Relaxed structures from a DFT study of S on As's site in GaAs (F-43m)

They can include metastable forms, forms that only their symmetry keeps from distorting, and reference structures, such as a clean host or a free molecule. Many lattices were held, and may come from another functional.

A supercell with the defect (31 As, 32 Ga and 1 S atoms, charge +1), relaxed in r2SCAN:
64
Lattice="0 11.3437 0 -11.3437 0 0 0 0 11.3437" pbc="T T T"
Ga -5.662 0.001 0
Ga -2.846 2.836 0
Ga 0 5.682 0
Ga -8.508 8.498 0
S -9.925 1.418 1.418
As -4.254 1.418 1.418
As -7.098 4.246 1.433
As -1.41 4.246 1.403
As -9.926 7.09 1.418
As -4.254 7.09 1.418
As -7.098 9.934 1.403
As -1.41 9.934 1.433
Ga -2.846 0.001 2.836
Ga -5.662 2.836 2.836
Ga -8.508 5.682 2.836
Ga -2.833 5.669 2.842
Ga -5.675 8.511 2.842
Ga 0 8.498 2.836
Ga -0.019 2.856 2.855
Ga -8.489 11.325 2.855
As -7.098 1.433 4.246
As -1.41 1.403 4.246
As -9.911 4.246 4.246
As -9.941 9.934 4.246
As -4.254 4.255 4.255
As -7.089 7.09 4.255
As -1.419 7.09 4.255
As -4.254 9.926 4.255
Ga 0 0.001 5.682
Ga -8.508 2.836 5.682
Ga -2.833 2.842 5.669
Ga -5.67 5.674 5.674
Ga -0.006 5.669 5.669
Ga -8.502 8.511 5.669
Ga -2.838 8.506 5.674
Ga -5.675 11.338 5.669
As -9.926 1.418 7.09
As -4.254 1.418 7.09
As -7.089 4.255 7.09
As -1.419 4.255 7.09
As -9.926 7.09 7.09
As -4.254 7.09 7.09
As -7.089 9.926 7.09
As -1.419 9.926 7.09
Ga -8.508 0.001 8.498
Ga -5.675 2.842 8.511
Ga 0 2.836 8.498
Ga -8.502 5.669 8.511
Ga -2.838 5.674 8.506
Ga -5.67 8.506 8.506
Ga -0.006 8.511 8.511
Ga -2.833 11.338 8.511
As -7.098 1.403 9.934
As -1.41 1.433 9.934
As -9.941 4.246 9.934
As -4.254 4.255 9.925
As -7.089 7.09 9.925
As -1.419 7.09 9.925
As -9.911 9.934 9.934
As -4.254 9.926 9.925
Ga -8.488 2.856 11.324
Ga -5.675 5.669 11.338
Ga -2.833 8.511 11.338
Ga -0.019 11.325 11.325

A supercell with the defect (107 As, 108 Ga and 1 S atoms, charge +1), relaxed in r2SCAN:
216
Lattice="0 17.0155 0 -17.0155 0 0 0 0 17.0155" pbc="T T T"
Ga -11.328 0.002 0
Ga -5.677 -0.001 -0.001
Ga -2.851 2.835 0.001
Ga -17.014 5.687 0
Ga -5.672 5.673 0
Ga -8.51 8.506 -0.001
Ga -2.836 8.508 0.001
Ga -11.343 11.344 0
Ga -5.669 11.346 0
Ga -0.001 11.339 -0.001
Ga -14.18 14.165 0.001
Ga -8.507 14.179 0.001
S -15.596 1.42 1.416
As -9.918 1.418 1.418
As -4.261 1.418 1.418
As -12.771 4.245 1.433
As -1.407 4.244 1.402
As -7.09 4.255 1.418
As -15.597 7.097 1.418
As -9.933 7.083 1.418
As -4.246 7.082 1.418
As -12.76 9.926 1.418
As -7.09 9.926 1.418
As -1.419 9.925 1.418
As -15.598 12.754 1.418
As -9.933 12.769 1.418
As -4.247 12.768 1.419
As -12.772 15.608 1.402
As -7.09 15.596 1.418
As -1.409 15.607 1.435
Ga -8.503 -0.001 2.837
Ga -2.852 0 2.836
Ga -11.328 2.836 2.834
Ga -5.677 2.837 2.837
Ga -14.18 5.687 2.834
Ga -8.507 5.673 2.835
Ga -2.831 5.667 2.843
Ga -11.343 8.508 2.835
Ga -5.669 8.505 2.836
Ga -0.001 8.512 2.837
Ga -14.178 11.339 2.837
Ga -8.51 11.346 2.836
Ga -2.837 11.343 2.835
Ga -11.349 14.185 2.843
Ga -5.673 14.178 2.835
Ga 0 14.163 2.836
Ga -0.019 2.854 2.855
Ga -14.162 16.996 2.855
As -12.772 1.434 4.243
As -1.409 1.401 4.245
As -15.582 4.244 4.243
As -15.615 15.607 4.245
As -7.09 1.418 4.255
As -9.924 4.256 4.255
As -4.254 4.252 4.253
As -12.76 7.091 4.255
As -7.09 7.089 4.253
As -1.417 7.09 4.253
As -15.598 9.925 4.255
As -9.926 9.925 4.253
As -4.254 9.925 4.254
As -12.764 12.761 4.253
As -7.091 12.761 4.254
As -1.421 12.759 4.257
As -9.926 15.599 4.253
As -4.257 15.595 4.257
Ga -5.673 0.001 5.673
Ga 0 0 5.688
Ga -14.18 2.835 5.687
Ga -8.507 2.835 5.672
Ga -2.831 2.843 5.667
Ga -11.342 5.673 5.673
Ga -5.673 5.673 5.673
Ga -0.007 5.667 5.667
Ga -14.18 8.508 5.672
Ga -8.507 8.508 5.672
Ga -2.837 8.508 5.673
Ga -11.342 11.343 5.673
Ga -5.673 11.343 5.672
Ga 0.001 11.343 5.673
Ga -14.172 14.184 5.667
Ga -8.507 14.178 5.673
Ga -2.838 14.178 5.674
Ga -11.349 17.008 5.667
As -15.598 1.418 7.097
As -9.933 1.418 7.082
As -4.247 1.417 7.083
As -12.76 4.255 7.091
As -7.09 4.253 7.089
As -1.417 4.252 7.09
As -15.598 7.082 7.082
As -9.926 7.09 7.09
As -4.254 7.089 7.09
As -12.763 9.925 7.089
As -7.09 9.925 7.09
As -1.418 9.925 7.09
As -15.598 12.768 7.083
As -9.926 12.761 7.09
As -4.255 12.76 7.091
As -12.764 15.599 7.09
As -7.091 15.598 7.09
As -1.421 15.595 7.092
Ga -14.178 -0.001 8.513
Ga -8.51 0 8.505
Ga -2.837 0.001 8.509
Ga -11.343 2.835 8.508
Ga -5.669 2.836 8.505
Ga -0.001 2.837 8.513
Ga -14.18 5.673 8.508
Ga -8.507 5.672 8.508
Ga -2.837 5.673 8.509
Ga -11.343 8.509 8.508
Ga -5.672 8.508 8.508
Ga 0 8.505 8.505
Ga -14.179 11.346 8.505
Ga -8.507 11.343 8.508
Ga -2.836 11.343 8.509
Ga -11.342 14.178 8.509
Ga -5.673 14.179 8.509
Ga 0.001 14.178 8.509
As -12.76 1.418 9.925
As -7.09 1.418 9.926
As -1.419 1.418 9.926
As -15.598 4.255 9.925
As -9.926 4.253 9.925
As -4.254 4.253 9.926
As -12.763 7.089 9.925
As -7.09 7.089 9.926
As -1.417 7.089 9.926
As -15.598 9.926 9.926
As -9.926 9.926 9.926
As -4.254 9.925 9.926
As -12.763 12.762 9.926
As -7.09 12.761 9.926
As -1.418 12.761 9.927
As -15.598 15.596 9.926
As -9.926 15.598 9.926
As -4.254 15.598 9.927
Ga -11.343 0.001 11.343
Ga -5.669 0 11.346
Ga -0.001 -0.001 11.339
Ga -14.177 2.838 11.338
Ga -8.51 2.837 11.346
Ga -2.836 2.835 11.343
Ga -11.341 5.674 11.342
Ga -5.672 5.672 11.343
Ga 0.001 5.673 11.343
Ga -14.179 8.506 11.346
Ga -8.507 8.509 11.343
Ga -2.836 8.508 11.343
Ga -11.343 11.344 11.343
Ga -5.672 11.343 11.343
Ga 0 11.346 11.346
Ga -14.18 14.179 11.343
Ga -8.507 14.18 11.343
Ga -2.837 14.178 11.343
As -15.597 1.418 12.754
As -9.933 1.418 12.769
As -4.246 1.418 12.769
As -12.763 4.253 12.761
As -7.089 4.253 12.762
As -1.419 4.256 12.76
As -15.597 7.083 12.769
As -9.925 7.09 12.761
As -4.254 7.09 12.762
As -12.763 9.926 12.762
As -7.09 9.926 12.762
As -1.417 9.925 12.762
As -15.598 12.769 12.769
As -9.926 12.761 12.762
As -4.254 12.761 12.762
As -12.76 15.596 12.76
As -7.09 15.598 12.762
As -1.417 15.599 12.762
Ga -14.18 0.002 14.164
Ga -8.507 0.001 14.179
Ga -11.348 2.844 14.184
Ga -5.672 2.835 14.179
Ga 0.002 2.836 14.164
Ga -14.171 5.668 14.184
Ga -8.506 5.674 14.177
Ga -2.837 5.673 14.178
Ga -11.341 8.509 14.177
Ga -5.672 8.509 14.179
Ga 0.001 8.508 14.179
Ga -14.18 11.344 14.179
Ga -8.507 11.344 14.179
Ga -2.837 11.343 14.178
Ga -11.342 14.179 14.178
Ga -5.673 14.178 14.178
Ga -0.007 14.185 14.185
Ga -2.831 17.008 14.185
As -12.771 1.403 15.607
As -7.09 1.418 15.596
As -1.407 1.434 15.608
As -15.613 4.245 15.607
As -9.925 4.253 15.598
As -4.255 4.255 15.596
As -12.763 7.091 15.598
As -7.089 7.089 15.598
As -1.419 7.091 15.596
As -15.598 9.926 15.596
As -9.926 9.926 15.598
As -4.254 9.925 15.599
As -12.76 12.76 15.596
As -7.09 12.762 15.599
As -1.417 12.761 15.599
As -15.582 15.608 15.608
As -9.924 15.596 15.596
As -4.254 15.599 15.599
Ga -8.502 2.838 17.013
Ga -14.161 2.854 16.997
Ga -11.348 5.668 17.007
Ga -14.177 8.513 17.013
Ga -2.831 14.184 17.008
Ga -0.019 16.996 16.998

A supercell with the defect (31 As, 32 Ga and 1 S atoms, charge +1), relaxed in HSE06 with r2SCAN's correction to the forces for the k-mesh:
64
Lattice="0 11.3332 0 -11.3332 0 0 0 0 11.3332" pbc="T T T"
Ga -5.657 0 0
Ga -2.844 2.833 0
Ga 0 5.676 0
Ga -8.5 8.489 0
S -9.916 1.417 1.417
As -4.25 1.417 1.416
As -7.091 4.242 1.431
As -1.409 4.242 1.401
As -9.916 7.083 1.416
As -4.25 7.084 1.416
As -7.091 9.925 1.401
As -1.408 9.925 1.431
Ga -2.844 0 2.834
Ga -5.657 2.833 2.834
Ga -8.5 5.676 2.834
Ga -2.831 5.663 2.839
Ga -5.67 8.503 2.839
Ga 0 8.489 2.834
Ga -0.019 2.851 2.852
Ga -8.482 11.315 2.852
As -7.091 1.432 4.242
As -1.408 1.402 4.242
As -9.901 4.242 4.242
As -9.931 9.925 4.242
As -4.25 4.251 4.25
As -7.082 7.084 4.25
As -1.417 7.084 4.25
As -4.25 9.916 4.25
Ga 0 0 5.677
Ga -8.5 2.833 5.677
Ga -2.83 2.838 5.664
Ga -5.665 5.668 5.669
Ga -0.006 5.663 5.664
Ga -8.495 8.503 5.664
Ga -2.836 8.498 5.669
Ga -5.67 11.327 5.664
As -9.916 1.417 7.083
As -4.25 1.417 7.083
As -7.082 4.251 7.083
As -1.417 4.251 7.083
As -9.916 7.084 7.083
As -4.25 7.084 7.083
As -7.082 9.916 7.083
As -1.417 9.916 7.083
Ga -8.5 0 8.49
Ga -5.67 2.839 8.503
Ga 0 2.833 8.49
Ga -8.495 5.663 8.503
Ga -2.836 5.668 8.498
Ga -5.665 8.498 8.498
Ga -0.006 8.503 8.503
Ga -2.831 11.327 8.503
As -7.091 1.402 9.924
As -1.409 1.432 9.924
As -9.931 4.242 9.924
As -4.25 4.251 9.915
As -7.082 7.083 9.916
As -1.417 7.084 9.916
As -9.901 9.925 9.924
As -4.249 9.916 9.916
Ga -8.482 2.851 11.315
Ga -5.67 5.663 11.328
Ga -2.83 8.503 11.328
Ga -0.018 11.315 11.316

A supercell with the defect (31 As, 32 Ga and 1 S atoms, charge +1), relaxed in PBEsol with r2SCAN's correction to the forces for the k-mesh:
64
Lattice="0 11.3667 0 -11.3667 0 0 0 0 11.3667" pbc="T T T"
Ga -5.673 0 0
Ga -2.853 2.842 0
Ga 0 5.694 0
Ga -8.525 8.514 0
S -9.944 1.422 1.42
As -4.262 1.421 1.42
As -7.112 4.255 1.436
As -1.412 4.255 1.404
As -9.945 7.105 1.42
As -4.262 7.105 1.421
As -7.112 9.955 1.404
As -1.413 9.954 1.437
Ga -5.673 2.841 2.842
Ga -8.525 5.694 2.842
Ga -2.838 5.678 2.847
Ga -5.688 8.529 2.847
Ga -0.001 8.513 2.843
Ga -2.853 11.365 2.843
Ga -0.015 2.855 2.856
Ga -8.512 11.352 2.856
As -7.112 1.437 4.253
As -1.413 1.405 4.254
As -9.929 4.255 4.253
As -4.262 4.264 4.263
As -7.103 7.105 4.263
As -1.422 7.104 4.264
As -4.263 9.945 4.264
As -9.962 9.954 4.255
Ga -8.525 2.842 5.694
Ga -2.838 2.847 5.68
Ga -5.681 5.685 5.686
Ga -0.005 5.678 5.679
Ga -8.52 8.529 5.68
Ga -2.845 8.522 5.686
Ga -5.688 11.361 5.679
Ga -0.001 11.365 5.695
As -9.945 1.421 7.103
As -4.262 1.421 7.104
As -7.103 4.264 7.104
As -1.421 4.264 7.104
As -9.946 7.105 7.104
As -4.262 7.104 7.104
As -7.103 9.945 7.104
As -1.422 9.945 7.105
Ga -8.525 0 8.515
Ga -5.687 2.847 8.529
Ga 0 2.841 8.515
Ga -8.52 5.679 8.529
Ga -2.844 5.685 8.523
Ga -5.681 8.523 8.523
Ga -0.006 8.529 8.53
Ga -2.838 11.361 8.53
As -4.262 4.264 9.944
As -7.103 7.105 9.944
As -1.421 7.105 9.944
As -4.262 9.945 9.945
As -7.112 1.405 9.953
As -1.412 1.437 9.954
As -9.961 4.255 9.953
As -9.929 9.955 9.954
Ga -8.511 2.855 11.353
Ga -5.687 5.679 11.361
Ga -2.838 8.529 11.361
Ga -0.014 11.352 11.354
